Relaxed structures: NbMoS3Se

In NbMoS3Se, one S atom in 12 (site 3 of 3) was replaced by P or Br. All runs used one cell of 24 atoms, in which the atoms and the lattice relaxed.

P substituting for S (site 3 of 3) in NbMoS3Se (P3m1), 1 in 12, relaxed in PBE+D3(BJ) (GPAW):
{"group": "P3m1", "cell": {"a": 6.502, "c": 12.156}, "sites": [["Mo", "1a", 0, 0, 0.7466], ["Mo", "3d", 0.0001, 0.5001, 0.7459], ["Nb", "1b", "1/3", "2/3", 0.2589], ["Nb", "3d", 0.3343, 0.1672, 0.2607], ["P", "1a", 0, 0, 0.3868], ["S", "1b", "1/3", "2/3", 0.62], ["S", "1b", "1/3", "2/3", 0.872], ["S", "3d", 0.0028, 0.5014, 0.3882], ["S", "3d", 0.3321, 0.166, 0.62], ["S", "3d", 0.3339, 0.1669, 0.8722], ["Se", "1a", 0, 0, 0.115], ["Se", "3d", 0.0003, 0.5001, 0.1132]]}

Br substituting for S (site 3 of 3) in NbMoS3Se (P3m1), 1 in 12, relaxed in PBE+D3(BJ) (GPAW):
{"group": "P3m1", "cell": {"a": 6.515, "c": 12.281}, "sites": [["Br", "1a", 0, 0, 0.3977], ["Mo", "1a", 0, 0, 0.7488], ["Mo", "3d", 0.0002, 0.5001, 0.7494], ["Nb", "1b", "1/3", "2/3", 0.2529], ["Nb", "3d", 0.3507, 0.1754, 0.2542], ["S", "1b", "1/3", "2/3", 0.6243], ["S", "1b", "1/3", "2/3", 0.8739], ["S", "3d", 0.0032, 0.5016, 0.3825], ["S", "3d", 0.3326, 0.1663, 0.8739], ["S", "3d", 0.3348, 0.1674, 0.6248], ["Se", "1a", 0, 0, 0.1197], ["Se", "3d", 0.5002, 0.0003, 0.1095]]}
